Relaxed structures: PdF4

In PdF4, one Pd atom in 8 was replaced by Ag, Ir or Au. All runs used one cell of 40 atoms, in which the atoms and the lattice relaxed.

PdF4 (I41md), relaxed in PBEsol:
{"group": "I4_1md", "cell": {"a": 6.551, "c": 5.954}, "sites": [["F", "8b", 0, 0.2027, 0.239], ["F", "8b", 0, 0.2046, 0.7704], ["Pd", "4a", 0, 0, 0.9831]]}

PdF4 (I41md), relaxed in r2SCAN+D3(BJ)-ATM:
{"group": "I4_1md", "cell": {"a": 6.574, "c": 5.755}, "sites": [["F", "8b", 0, 0.2033, 0.7637], ["F", "8b", 0, 0.2051, 0.2451], ["Pd", "4a", 0, 0, 0.9843]]}

Ag substituting for Pd in PdF4 (I41md), 1 in 8, spin-polarized, relaxed in HSE06:
{"group": "Fmm2", "cell": {"a": 13.151, "b": 13.331, "c": 12.081}, "sites": [["Ag", "4a", 0, 0, 0.0039], ["F", "8c", 0, 0.144, 0.5088], ["F", "8c", 0, 0.149, 0.741], ["F", "8c", 0, 0.1535, 0.2363], ["F", "8c", 0, 0.1585, 0.0093], ["F", "8d", 0.0994, 0, 0.112], ["F", "8d", 0.0997, 0, 0.6136], ["F", "8d", 0.103, 0, 0.3826], ["F", "8d", 0.1041, 0, 0.8795], ["F", "16e", 0.1467, 0.2469, 0.6336], ["F", "16e", 0.1506, 0.2484, 0.8639], ["F", "16e", 0.2474, 0.1048, 0.2581], ["F", "16e", 0.2499, 0.0983, 0.986], ["Pd", "4a", 0, 0, 0.5088], ["Pd", "8b", 0.25, 0.25, 0.2587], ["Pd", "8c", 0, 0.2462, 0.6336], ["Pd", "8d", 0.2491, 0, 0.3811]]}

Ag substituting for Pd in PdF4 (I41md), 1 in 8, spin-polarized, relaxed in PBEsol:
{"group": "Fmm2", "cell": {"a": 13.094, "b": 13.396, "c": 11.867}, "sites": [["Ag", "4a", 0, 0, 0.0026], ["F", "8c", 0, 0.1442, 0.5066], ["F", "8c", 0, 0.1445, 0.7451], ["F", "8c", 0, 0.1547, 0.2387], ["F", "8c", 0, 0.1671, 0.0095], ["F", "8d", 0.0998, 0, 0.3795], ["F", "8d", 0.1019, 0, 0.1139], ["F", "8d", 0.102, 0, 0.6164], ["F", "8d", 0.104, 0, 0.8742], ["F", "16e", 0.1476, 0.2465, 0.8668], ["F", "16e", 0.1488, 0.2441, 0.632], ["F", "16e", 0.2454, 0.1037, 0.2553], ["F", "16e", 0.249, 0.1004, 0.4862], ["Pd", "4a", 0, 0, 0.5093], ["Pd", "8b", 0.25, 0.25, 0.2603], ["Pd", "8c", 0, 0.243, 0.6352], ["Pd", "8d", 0.2482, 0, 0.3801]]}

Ag substituting for Pd in PdF4 (I41md), 1 in 8, spin-polarized, relaxed in r2SCAN:
{"group": "Fmm2", "cell": {"a": 13.153, "b": 13.39, "c": 11.583}, "sites": [["Ag", "4a", 0, 0, 0.0062], ["F", "8c", 0, 0.1442, 0.5037], ["F", "8c", 0, 0.1464, 0.7455], ["F", "8c", 0, 0.1531, 0.2401], ["F", "8c", 0, 0.1625, 0.0048], ["F", "8d", 0.1015, 0, 0.618], ["F", "8d", 0.1016, 0, 0.3773], ["F", "8d", 0.1018, 0, 0.1195], ["F", "8d", 0.1039, 0, 0.8753], ["F", "16e", 0.1477, 0.2461, 0.6288], ["F", "16e", 0.1485, 0.2479, 0.8687], ["F", "16e", 0.2472, 0.1043, 0.2534], ["F", "16e", 0.2495, 0.1, 0.49], ["Pd", "4a", 0, 0, 0.5083], ["Pd", "8b", 0.25, 0.25, 0.259], ["Pd", "8c", 0, 0.2451, 0.6333], ["Pd", "8d", 0.249, 0, 0.3807]]}

Ag substituting for Pd in PdF4 (I41md), 1 in 8, spin-polarized, relaxed in r2SCAN+D3(BJ)-ATM:
{"group": "Fmm2", "cell": {"a": 13.141, "b": 13.373, "c": 11.444}, "sites": [["Ag", "4a", 0, 0, 0.0069], ["F", "8c", 0, 0.1443, 0.5024], ["F", "8c", 0, 0.1464, 0.7464], ["F", "8c", 0, 0.1527, 0.241], ["F", "8c", 0, 0.162, 0.0033], ["F", "8d", 0.1017, 0, 0.619], ["F", "8d", 0.1018, 0, 0.3761], ["F", "8d", 0.102, 0, 0.1213], ["F", "8d", 0.1039, 0, 0.8748], ["F", "16e", 0.1477, 0.2463, 0.6275], ["F", "16e", 0.1483, 0.2481, 0.8697], ["F", "16e", 0.2476, 0.1043, 0.2523], ["F", "16e", 0.2496, 0.1002, 0.4912], ["Pd", "4a", 0, 0, 0.5081], ["Pd", "8b", 0.25, 0.25, 0.2588], ["Pd", "8c", 0, 0.2453, 0.6329], ["Pd", "8d", 0.2492, 0, 0.3807]]}

Ir substituting for Pd in PdF4 (I41md), 1 in 8, spin-polarized, relaxed in HSE06:
{"group": "Fmm2", "cell": {"a": 13.197, "b": 13.204, "c": 12.035}, "sites": [["F", "8c", 0, 0.146, 0.5078], ["F", "8c", 0, 0.1463, 0.0066], ["F", "8c", 0, 0.1501, 0.2366], ["F", "8c", 0, 0.1506, 0.7391], ["F", "8d", 0.0991, 0, 0.6137], ["F", "8d", 0.1026, 0, 0.3824], ["F", "8d", 0.1033, 0, 0.1124], ["F", "8d", 0.1037, 0, 0.8835], ["F", "16e", 0.1462, 0.2496, 0.6326], ["F", "16e", 0.1505, 0.2498, 0.8631], ["F", "16e", 0.2489, 0.0996, 0.4878], ["F", "16e", 0.25, 0.104, 0.7576], ["Ir", "4a", 0, 0, 0.0088], ["Pd", "4a", 0, 0, 0.508], ["Pd", "8b", 0.25, 0.25, 0.2578], ["Pd", "8c", 0, 0.2492, 0.6327], ["Pd", "8d", 0.2492, 0, 0.3826]]}

Ir substituting for Pd in PdF4 (I41md), 1 in 8, spin-polarized, relaxed in PBEsol:
{"group": "Fmm2", "cell": {"a": 13.151, "b": 13.21, "c": 11.812}, "sites": [["F", "8c", 0, 0.0992, 0.1172], ["F", "8c", 0, 0.0998, 0.6194], ["F", "8c", 0, 0.1014, 0.3834], ["F", "8c", 0, 0.1052, 0.889], ["F", "8d", 0.1454, 0, 0.7626], ["F", "8d", 0.1463, 0, 0.9969], ["F", "8d", 0.1481, 0, 0.4941], ["F", "8d", 0.1482, 0, 0.2572], ["F", "16e", 0.1017, 0.25, 0.245], ["F", "16e", 0.1023, 0.25, 0.0089], ["F", "16e", 0.2498, 0.148, 0.6354], ["F", "16e", 0.2499, 0.148, 0.8698], ["Ir", "4a", 0, 0, 0.9915], ["Pd", "4a", 0, 0, 0.4912], ["Pd", "8b", 0.25, 0.25, 0.2421], ["Pd", "8c", 0, 0.2492, 0.6164], ["Pd", "8d", 0.2492, 0, 0.3662]]}

Ir substituting for Pd in PdF4 (I41md), 1 in 8, spin-polarized, relaxed in r2SCAN:
{"group": "Fmm2", "cell": {"a": 13.207, "b": 13.243, "c": 11.571}, "sites": [["F", "8c", 0, 0.1007, 0.1197], ["F", "8c", 0, 0.1008, 0.3815], ["F", "8c", 0, 0.1011, 0.6217], ["F", "8c", 0, 0.1047, 0.8862], ["F", "8d", 0.146, 0, 0.9982], ["F", "8d", 0.1468, 0, 0.7601], ["F", "8d", 0.1471, 0, 0.4962], ["F", "8d", 0.1488, 0, 0.2554], ["F", "16e", 0.1017, 0.2497, 0.5069], ["F", "16e", 0.1029, 0.2499, 0.2468], ["F", "16e", 0.2499, 0.1486, 0.6331], ["F", "16e", 0.25, 0.147, 0.3717], ["Ir", "4a", 0, 0, 0.9919], ["Pd", "4a", 0, 0, 0.4919], ["Pd", "8b", 0.25, 0.25, 0.2424], ["Pd", "8c", 0, 0.2493, 0.6168], ["Pd", "8d", 0.2491, 0, 0.3667]]}

Ir substituting for Pd in PdF4 (I41md), 1 in 8, spin-polarized, relaxed in r2SCAN+D3(BJ)-ATM:
{"group": "Fmm2", "cell": {"a": 13.198, "b": 13.234, "c": 11.433}, "sites": [["F", "8c", 0, 0.1009, 0.1208], ["F", "8c", 0, 0.1009, 0.3805], ["F", "8c", 0, 0.1012, 0.6228], ["F", "8c", 0, 0.1049, 0.8851], ["F", "8d", 0.1459, 0, 0.9991], ["F", "8d", 0.1467, 0, 0.7589], ["F", "8d", 0.147, 0, 0.4973], ["F", "8d", 0.1485, 0, 0.2544], ["F", "16e", 0.1018, 0.2496, 0.5059], ["F", "16e", 0.103, 0.2499, 0.2479], ["F", "16e", 0.2499, 0.1485, 0.632], ["F", "16e", 0.2499, 0.1469, 0.3727], ["Ir", "4a", 0, 0, 0.9919], ["Pd", "4a", 0, 0, 0.492], ["Pd", "8b", 0.25, 0.25, 0.2425], ["Pd", "8c", 0, 0.2493, 0.6169], ["Pd", "8d", 0.2491, 0, 0.3668]]}

Au substituting for Pd in PdF4 (I41md), 1 in 8, spin-polarized, relaxed in HSE06:
{"group": "Fmm2", "cell": {"a": 13.165, "b": 13.382, "c": 12.062}, "sites": [["Au", "4a", 0, 0, 0.0032], ["F", "8c", 0, 0.1433, 0.509], ["F", "8c", 0, 0.1488, 0.7425], ["F", "8c", 0, 0.1544, 0.2361], ["F", "8c", 0, 0.1606, 0.0087], ["F", "8d", 0.0996, 0, 0.6139], ["F", "8d", 0.1005, 0, 0.1123], ["F", "8d", 0.1027, 0, 0.382], ["F", "8d", 0.104, 0, 0.879], ["F", "16e", 0.1466, 0.2459, 0.6339], ["F", "16e", 0.1508, 0.2479, 0.8643], ["F", "16e", 0.247, 0.1052, 0.258], ["F", "16e", 0.2493, 0.098, 0.4854], ["Pd", "4a", 0, 0, 0.5089], ["Pd", "8b", 0.25, 0.25, 0.2589], ["Pd", "8c", 0, 0.2449, 0.634], ["Pd", "8d", 0.2482, 0, 0.3804]]}

Au substituting for Pd in PdF4 (I41md), 1 in 8, spin-polarized, relaxed in PBEsol:
{"group": "Fmm2", "cell": {"a": 13.115, "b": 13.377, "c": 11.863}, "sites": [["Au", "4a", 0, 0, 0.0029], ["F", "8c", 0, 0.1446, 0.5068], ["F", "8c", 0, 0.1451, 0.7452], ["F", "8c", 0, 0.1534, 0.2384], ["F", "8c", 0, 0.165, 0.0074], ["F", "8d", 0.1, 0, 0.3797], ["F", "8d", 0.1022, 0, 0.6161], ["F", "8d", 0.1023, 0, 0.1143], ["F", "8d", 0.1027, 0, 0.875], ["F", "16e", 0.1479, 0.2469, 0.8668], ["F", "16e", 0.1487, 0.2448, 0.6318], ["F", "16e", 0.2459, 0.1036, 0.2553], ["F", "16e", 0.2493, 0.1006, 0.4867], ["Pd", "4a", 0, 0, 0.5095], ["Pd", "8b", 0.25, 0.25, 0.2601], ["Pd", "8c", 0, 0.2436, 0.6351], ["Pd", "8d", 0.2479, 0, 0.3804]]}

Au substituting for Pd in PdF4 (I41md), 1 in 8, spin-polarized, relaxed in r2SCAN:
{"group": "Fmm2", "cell": {"a": 13.169, "b": 13.402, "c": 11.588}, "sites": [["Au", "4a", 0, 0, 0.0052], ["F", "8c", 0, 0.1441, 0.5041], ["F", "8c", 0, 0.1467, 0.7469], ["F", "8c", 0, 0.1528, 0.2399], ["F", "8c", 0, 0.1617, 0.0035], ["F", "8d", 0.1015, 0, 0.3773], ["F", "8d", 0.1015, 0, 0.6181], ["F", "8d", 0.1022, 0, 0.1189], ["F", "8d", 0.1032, 0, 0.8751], ["F", "16e", 0.1476, 0.2458, 0.6291], ["F", "16e", 0.1488, 0.2478, 0.8689], ["F", "16e", 0.247, 0.1044, 0.2534], ["F", "16e", 0.2494, 0.0999, 0.4897], ["Pd", "4a", 0, 0, 0.5086], ["Pd", "8b", 0.25, 0.25, 0.2591], ["Pd", "8c", 0, 0.2446, 0.6337], ["Pd", "8d", 0.2483, 0, 0.3804]]}

Au substituting for Pd in PdF4 (I41md), 1 in 8, spin-polarized, relaxed in r2SCAN+D3(BJ)-ATM:
{"group": "Fmm2", "cell": {"a": 13.159, "b": 13.389, "c": 11.445}, "sites": [["Au", "4a", 0, 0, 0.0058], ["F", "8c", 0, 0.1441, 0.5029], ["F", "8c", 0, 0.1466, 0.7479], ["F", "8c", 0, 0.1525, 0.2408], ["F", "8c", 0, 0.1614, 0.002], ["F", "8d", 0.1016, 0, 0.3761], ["F", "8d", 0.1017, 0, 0.6191], ["F", "8d", 0.1024, 0, 0.1207], ["F", "8d", 0.1033, 0, 0.8745], ["F", "16e", 0.1475, 0.246, 0.6279], ["F", "16e", 0.1486, 0.2479, 0.8699], ["F", "16e", 0.2472, 0.1044, 0.2523], ["F", "16e", 0.2495, 0.1001, 0.491], ["Pd", "4a", 0, 0, 0.5084], ["Pd", "8b", 0.25, 0.25, 0.2589], ["Pd", "8c", 0, 0.2447, 0.6334], ["Pd", "8d", 0.2484, 0, 0.3804]]}
